Relaxed structures: Cs2PdBi2

In Cs2PdBi2, one Cs atom in 12 (18-fold site) was replaced by K, Rb or Ba. All runs used one cell of 30 atoms, in which the atoms and the lattice relaxed.

Cs2PdBi2 (C2/c), relaxed in r2SCAN:
{"group": "C2/c", "cell": {"a": 7.778, "b": 15.277, "c": 7.03, "beta": 90.11}, "sites": [["Bi", "8f", 0.1901, 0.1, 0.7504], ["Cs", "4e", 0, 0.1937, 0.25], ["Cs", "4e", 0, 0.3939, 0.75], ["Pd", "4a", 0, 0, 0]]}

Cs2PdBi2 (C2/c), relaxed in PBEsol:
{"group": "C2/c", "cell": {"a": 7.542, "b": 15.175, "c": 6.884, "beta": 90.11}, "sites": [["Bi", "8f", 0.1966, 0.1004, 0.7504], ["Cs", "4e", 0, 0.1931, 0.25], ["Cs", "4e", 0, 0.3941, 0.75], ["Pd", "4a", 0, 0, 0]]}

Cs2PdBi2 (C2/c), relaxed in HSE06:
{"group": "C2/c", "cell": {"a": 7.879, "b": 15.238, "c": 7.053, "beta": 90.01}, "sites": [["Bi", "8f", 0.1862, 0.0997, 0.7501], ["Cs", "4e", 0, 0.1951, 0.25], ["Cs", "4e", 0, 0.3952, 0.75], ["Pd", "4a", 0, 0, 0]]}

K substituting for Cs (18-fold site) in Cs2PdBi2 (C2/c), 1 in 12, relaxed in r2SCAN:
30
Lattice="-7.6678 0 6.9817 3.831 -7.7398 6.9786 3.831 7.7398 6.9786" pbc="T T T"
Pd 0.026 -0.022 3.486
Cs -0.001 -3.01 5.235
Bi -1.483 1.515 5.215
Bi 1.48 1.515 5.255
Pd -7.589 0.005 7.009
Pd -0.029 -0.022 6.983
Cs 0.047 -6.039 8.736
Bi -6.178 -1.613 8.738
Bi -1.493 -1.613 8.713
Bi 1.462 -1.524 8.743
K -3.835 1.159 8.726
Cs 3.781 1.701 8.712
Cs -0.109 3.026 8.68
Bi 2.366 6.216 8.705
Cs 3.937 -4.714 8.768
Pd -0.082 0.005 10.442
Bi 1.406 1.58 12.147
Cs 3.83 -1.523 12.213
Bi -1.554 1.574 12.167
Cs -3.869 4.752 12.173
Cs -0.021 6.08 12.167
Bi -2.286 -6.165 12.263
Cs 0.03 -2.988 12.256
Cs -3.818 -1.66 12.262
Bi 6.253 1.58 12.28
Pd -0.055 0.045 13.908
Bi -1.481 -1.435 15.734
Bi 1.472 -1.435 15.674
Cs -0.004 2.963 15.704
Pd 0.047 0.045 17.501

K substituting for Cs (18-fold site) in Cs2PdBi2 (C2/c), 1 in 12, relaxed in PBEsol:
30
Lattice="-7.4585 0 6.8371 3.7406 -7.6445 6.8496 3.7406 7.6445 6.8496" pbc="T T T"
Pd -0.139 -0.003 3.457
Bi 1.492 1.556 5.03
Cs 0.006 -2.98 5.134
Bi -1.481 1.556 5.238
Pd 0.15 -0.003 6.811
Bi -1.513 -1.401 8.499
Cs 3.687 1.565 8.526
Bi 2.304 6.029 8.541
Cs 0.065 -6.079 8.592
Cs 3.765 -4.69 8.556
Bi 1.448 -1.615 8.577
Bi -5.934 -1.401 8.606
K -3.724 1.472 8.553
Cs -0.013 2.954 8.561
Pd 0.036 0.001 10.267
Bi -1.466 1.581 11.934
Cs 0.001 6.072 11.94
Bi -2.241 -6.064 12.02
Cs -0.008 -2.947 11.981
Cs 3.746 -1.67 11.984
Cs -3.707 -1.572 12.015
Bi 1.504 1.491 12.016
Bi 5.989 1.491 11.951
Cs -3.698 4.698 11.974
Pd -0.078 0.005 13.683
Pd 7.457 0.001 13.7
Bi 1.497 -1.518 15.338
Cs 0.017 2.983 15.402
Bi -1.463 -1.518 15.467
Pd 0.112 0.005 17.121

K substituting for Cs (18-fold site) in Cs2PdBi2 (C2/c), 1 in 12, relaxed in HSE06:
30
Lattice="-7.7613 0 7.0067 3.8672 -7.7396 6.9919 3.8672 7.7396 6.9919" pbc="T T T"
Pd 0.026 -0.021 3.495
Cs -0.007 -3.028 5.248
Bi -1.475 1.512 5.221
Bi 1.462 1.512 5.275
Pd -7.692 0.003 7.028
Pd -0.04 -0.021 7
Bi -1.491 -1.606 8.737
Cs 3.815 1.674 8.726
Cs -0.122 3.042 8.706
Bi 2.411 6.221 8.723
Cs 0.039 -6.066 8.761
Cs 3.976 -4.697 8.781
Bi -6.284 -1.606 8.765
Bi 1.442 -1.518 8.764
K -3.887 1.138 8.751
Pd -0.083 0.003 10.474
Cs 3.86 -1.494 12.24
Bi -1.548 1.565 12.203
Bi 1.387 1.578 12.182
Cs -3.922 4.725 12.202
Cs -0.031 6.109 12.2
Bi -2.36 -6.174 12.291
Cs 0.014 -3.014 12.292
Cs -3.877 -1.631 12.294
Bi 6.334 1.578 12.297
Pd -0.057 0.048 13.95
Bi 1.445 -1.435 15.72
Cs -0.02 2.992 15.743
Bi -1.486 -1.435 15.766
Pd 0.017 0.048 17.535

Rb substituting for Cs (18-fold site) in Cs2PdBi2 (C2/c), 1 in 12, relaxed in r2SCAN:
30
Lattice="-7.7212 0 6.9978 3.8708 -7.6719 7.009 3.8708 7.6719 7.009" pbc="T T T"
Pd -0.032 0.002 3.515
Bi 1.485 1.548 5.228
Cs 0.005 -2.982 5.254
Bi -1.475 1.548 5.28
Pd -7.713 0.003 7.001
Pd 0.042 0.002 6.993
Bi -1.493 -1.497 8.737
Cs 0.031 -6.059 8.765
Cs 3.891 -4.696 8.761
Bi 1.464 -1.554 8.762
Bi -6.218 -1.497 8.769
Rb -3.855 1.504 8.753
Cs 3.85 1.613 8.752
Cs -0.01 2.976 8.755
Bi 2.417 6.118 8.754
Pd 0.002 0.003 10.504
Bi -1.476 1.554 12.244
Cs 0.01 6.063 12.241
Bi -2.364 -6.117 12.27
Cs 0.005 -2.967 12.262
Cs -3.85 -1.609 12.273
Cs 3.876 -1.636 12.263
Bi 1.482 1.521 12.263
Bi 6.27 1.521 12.263
Cs -3.845 4.705 12.253
Pd -0.025 0.002 14.003
Bi 1.492 -1.524 15.735
Bi -1.462 -1.524 15.788
Cs 0.015 2.975 15.762
Pd 0.056 0.002 17.52

Rb substituting for Cs (18-fold site) in Cs2PdBi2 (C2/c), 1 in 12, relaxed in PBEsol:
30
Lattice="-7.4921 0 6.8565 3.7547 -7.6199 6.866 3.7547 7.6199 6.866" pbc="T T T"
Pd -0.07 0.001 3.452
Cs 0.004 -2.962 5.147
Bi 1.489 1.55 5.094
Bi -1.481 1.55 5.2
Pd 0.078 0.001 6.842
Pd -7.489 0.002 6.859
Bi -1.503 -1.463 8.542
Cs 0.035 -6.039 8.597
Cs 3.762 -4.676 8.578
Bi 1.462 -1.57 8.591
Bi -5.98 -1.463 8.608
Rb -3.742 1.544 8.575
Cs 3.728 1.581 8.563
Cs 0.001 2.944 8.582
Bi 2.302 6.049 8.569
Pd 0.005 0.002 10.292
Bi -2.257 -6.054 12.029
Cs -0.005 -2.936 12.006
Cs 3.759 -1.655 12.013
Cs -3.731 -1.58 12.032
Bi 1.495 1.492 12.029
Bi 6.023 1.492 11.997
Bi -1.472 1.566 11.988
Cs -3.724 4.684 12.011
Cs 0.002 6.039 11.985
Pd -0.053 -0.001 13.722
Bi 1.494 -1.526 15.396
Cs 0.013 2.956 15.441
Bi -1.468 -1.526 15.487
Pd 0.079 -0.001 17.161

Rb substituting for Cs (18-fold site) in Cs2PdBi2 (C2/c), 1 in 12, relaxed in HSE06:
30
Lattice="-7.8215 0 7.025 3.9098 -7.6661 7.0238 3.9098 7.6661 7.0238" pbc="T T T"
Pd -0.016 0.001 3.519
Cs 0 -2.997 5.268
Bi -1.468 1.536 5.279
Bi 1.467 1.536 5.257
Pd -7.804 0.003 7.029
Pd 0.015 0.001 7.017
Cs 0.022 -6.07 8.786
Cs 3.936 -4.669 8.784
Bi -6.333 -1.51 8.796
Bi -1.489 -1.51 8.765
Bi 1.445 -1.538 8.787
Rb -3.911 1.459 8.781
Cs 3.887 1.596 8.774
Cs -0.027 2.997 8.776
Bi 2.464 6.128 8.773
Pd -0.018 0.003 10.532
Bi -2.431 -6.119 12.306
Cs -0.003 -2.989 12.301
Cs -3.908 -1.588 12.307
Cs 3.909 -1.594 12.292
Bi -1.482 1.547 12.279
Bi 1.453 1.521 12.288
Bi 6.366 1.521 12.295
Cs -3.909 4.677 12.284
Cs -0.004 6.079 12.278
Pd -0.031 0.006 14.039
Bi -1.467 -1.511 15.825
Bi 1.464 -1.511 15.784
Cs -0.001 2.99 15.804
Pd 0.029 0.006 17.57

Ba substituting for Cs (18-fold site) in Cs2PdBi2 (C2/c), 1 in 12, relaxed in r2SCAN:
30
Lattice="-7.6037 -0.0112 6.8853 3.7542 -7.8869 6.8455 3.7565 7.8685 6.8232" pbc="T T T"
Pd 0.415 -0.042 3.374
Bi -1.486 1.389 4.856
Cs -0.032 -3.146 5.134
Bi 1.5 1.512 5.312
Pd -0.287 -0.045 6.826
Pd -7.181 0 7.045
Cs -0.174 3.159 8.422
Cs -0.091 -6.047 8.489
Bi -1.65 -1.855 8.454
Bi -6.038 -1.972 8.619
Bi 1.351 -1.315 8.613
Cs 3.756 1.847 8.6
Bi 2.342 6.587 8.577
Cs 3.812 -4.628 8.664
Ba -3.965 0.861 8.692
Pd -0.539 0.001 10.141
Bi 1.163 1.512 11.728
Cs -0.123 6.037 11.849
Bi -1.828 1.62 11.933
Cs 0.038 -3.033 11.983
Cs 3.74 -1.395 11.999
Cs -3.95 4.868 11.989
Bi -2.063 -6.288 12.122
Cs -3.813 -1.807 12.163
Bi 6.302 1.547 12.203
Pd -0.23 0.037 13.575
Bi 1.403 -1.395 15.316
Cs -0.055 2.872 15.427
Bi -1.557 -1.357 15.526
Pd 0.101 0.033 17.268

Ba substituting for Cs (18-fold site) in Cs2PdBi2 (C2/c), 1 in 12, relaxed in PBEsol:
30
Lattice="-7.3744 -0.0091 6.7137 3.6457 -7.8458 6.6776 3.6533 7.8395 6.6666" pbc="T T T"
Pd 0.559 -0.048 3.281
Bi -1.521 1.272 4.61
Cs -0.025 -3.088 5.009
Bi 1.483 1.345 5.366
Pd -0.531 -0.061 6.711
Pd -6.923 0.018 6.864
Cs -0.111 -5.918 8.194
Cs -0.23 3.183 8.19
Bi -1.589 -2.002 8.345
Bi 1.379 -1.158 8.321
Bi -5.842 -2.03 8.359
Ba -3.747 0.756 8.398
Bi 2.221 6.701 8.436
Cs 3.802 -4.615 8.51
Cs 3.689 1.936 8.491
Pd -0.549 0.015 9.883
Bi 1.108 1.619 11.397
Cs -0.141 5.905 11.607
Cs 0.147 -3.022 11.699
Cs 3.645 -1.164 11.714
Bi -1.891 1.568 11.679
Cs -3.923 4.825 11.702
Bi -1.874 -6.293 11.763
Cs -3.644 -1.904 11.809
Bi 6.154 1.661 11.955
Pd -0.172 0.044 13.209
Bi 1.426 -1.335 14.983
Cs -0.056 2.829 15.046
Bi -1.553 -1.313 15.114
Pd 0.061 0.04 16.89

Ba substituting for Cs (18-fold site) in Cs2PdBi2 (C2/c), 1 in 12, relaxed in HSE06:
30
Lattice="-7.7338 -0.019 6.8551 3.8598 -7.9373 6.87 3.8587 7.8987 6.8263" pbc="T T T"
Pd 0.535 -0.11 3.371
Bi -1.401 1.255 4.78
Cs -0.009 -3.206 5.113
Bi 1.535 1.518 5.303
Pd -0.184 -0.098 6.812
Pd -7.226 -0.024 7.039
Bi -1.637 -1.89 8.376
Cs -0.252 3.142 8.376
Cs 3.848 1.871 8.511
Cs -0.055 -6.073 8.58
Bi -6.139 -2.053 8.553
Bi 2.495 6.668 8.593
Cs 3.974 -4.616 8.719
Bi 1.357 -1.266 8.728
Ba -4.054 0.738 8.794
Pd -0.669 -0.044 10.121
Bi 1.148 1.364 11.597
Cs -0.114 6.111 11.803
Bi -1.805 1.667 11.92
Cs -3.99 4.886 11.94
Cs 0.088 -3.078 11.999
Cs 3.895 -1.349 12.039
Bi -2.082 -6.312 12.139
Cs -3.845 -1.764 12.214
Bi 6.562 1.489 12.33
Pd -0.246 0.047 13.558
Bi 1.427 -1.357 15.265
Cs 0.008 2.881 15.41
Bi -1.507 -1.306 15.574
Pd 0.199 0.054 17.275
